Relaxed structures: SnGe2

Films of SnGe2 were cut with (001) or (101) faces. Hydrogen caps every broken bond. Indices refer to the conventional cell of the ordered crystal (I41/amd). On the cubic axes of the simpler crystal in which Ge and Sn aren't told apart, (001) is of the type {100} and (101) is of the type {331}. The in-plane lattice was held at the bulk's, and all atoms relaxed.

SnGe2 (I41/amd), relaxed in LDA (CP2K):
{"group": "I4_1/amd", "origin": 2, "cell": {"a": 4.155, "c": 17.685}, "sites": [["Ge", "8e", 0, 0.25, 0.212], ["Sn", "4a", 0, 0.25, 0.875]]}

The (001) surface of SnGe2 (I41/amd), 9.0 Å film, hydrogen-capped, relaxed in r2SCAN (our DFT code):
10
Lattice="4.2265 0 0 0 4.2265 0 0 0 22.3275" pbc="T T F"
H 1.214 2.113 6.493
H 3.013 2.113 6.493
Ge 0 2.113 7.415
Sn 0 0 8.929
Ge 2.113 0 10.486
Ge 2.113 2.113 11.842
Sn 0 2.113 13.398
Ge 0 0 14.913
H 1.214 0 15.834
H 3.013 0 15.834

The (001) surface of SnGe2 (I41/amd), 9.0 Å film, hydrogen-capped, relaxed in PBEsol (our DFT code):
10
Lattice="4.219 0 0 0 4.219 0 0 0 22.3275" pbc="T T F"
H 1.241 2.109 6.505
H 2.978 2.109 6.505
Ge 0 2.109 7.423
Sn 0 0 8.937
Ge 2.109 0 10.488
Ge 2.109 2.109 11.839
Sn 0 2.109 13.391
Ge 0 0 14.905
H 1.241 0 15.823
H 2.978 0 15.823

The (001) surface of SnGe2 (I41/amd), 9.0 Å film, hydrogen-capped, relaxed in LDA (CP2K):
10
Lattice="4.1551 0 0 0 4.1551 0 0 0 22.3275" pbc="T T F"
H 1.233 2.078 6.597
H 2.923 2.078 6.597
Ge 0 2.078 7.486
Sn 0 0 8.973
Ge 2.078 0 10.496
Ge 2.078 2.078 11.832
Sn 0 2.078 13.354
Ge 0 0 14.842
H 1.233 0 15.731
H 2.923 0 15.731

The (101) surface of SnGe2 (I41/amd), 8.2 Å film, hydrogen-capped, relaxed in r2SCAN (our DFT code):
18
Lattice="4.2265 0 0 -2.1133 9.2494 0 0 0 23.3986" pbc="T T F"
H 0 3.449 6.494
H 2.113 6.627 7.666
H 2.113 0.006 8.044
Sn 0 3.966 8.139
Ge 2.113 5.415 8.617
Ge 2.113 0.574 9.478
Ge 0 1.89 9.757
Ge 2.113 6.293 10.892
Sn 0 7.826 11.21
Sn 0 2.915 12.188
Ge 2.113 4.448 12.507
Ge 0 8.851 13.642
Ge 0 0.918 13.92
Ge 2.113 5.326 14.782
Sn 0 6.775 15.259
H 0 1.486 15.355
H 2.113 4.114 15.733
H 0 7.292 16.905

The (101) surface of SnGe2 (I41/amd), 8.2 Å film, hydrogen-capped, relaxed in PBEsol (our DFT code):
18
Lattice="4.219 0 0 -2.1095 9.2405 0 0 0 23.3986" pbc="T T F"
H 0 3.447 6.497
H 2.109 6.626 7.658
H 0 9.231 8.038
Sn 0 3.96 8.152
Ge 2.109 5.409 8.623
Ge 2.109 0.571 9.482
Ge 0 1.885 9.761
Ge 2.109 6.29 10.895
Sn 0 7.822 11.214
Sn 0 2.909 12.185
Ge 2.109 4.441 12.503
Ge 0 8.846 13.638
Ge 0 0.919 13.917
Ge 2.109 5.322 14.775
Sn 0 6.771 15.247
H 0 1.5 15.361
H 2.109 4.104 15.74
H 0 7.283 16.901

The (101) surface of SnGe2 (I41/amd), 8.2 Å film, hydrogen-capped, relaxed in LDA (CP2K):
18
Lattice="4.1551 0 0 -2.0776 9.0823 0 0 0 23.3986" pbc="T T F"
H 0 3.397 6.59
H 2.078 6.531 7.73
H 0 9.052 8.099
Sn 0 3.903 8.209
Ge 2.078 5.33 8.667
Ge 2.078 0.553 9.508
Ge 0 1.854 9.787
Ge 2.078 6.187 10.91
Sn 0 7.69 11.224
Sn 0 2.857 12.174
Ge 2.078 4.36 12.489
Ge 0 8.693 13.612
Ge 0 0.911 13.891
Ge 2.078 5.217 14.732
Sn 0 6.644 15.189
H 0 1.495 15.3
H 2.078 4.016 15.669
H 0 7.15 16.809
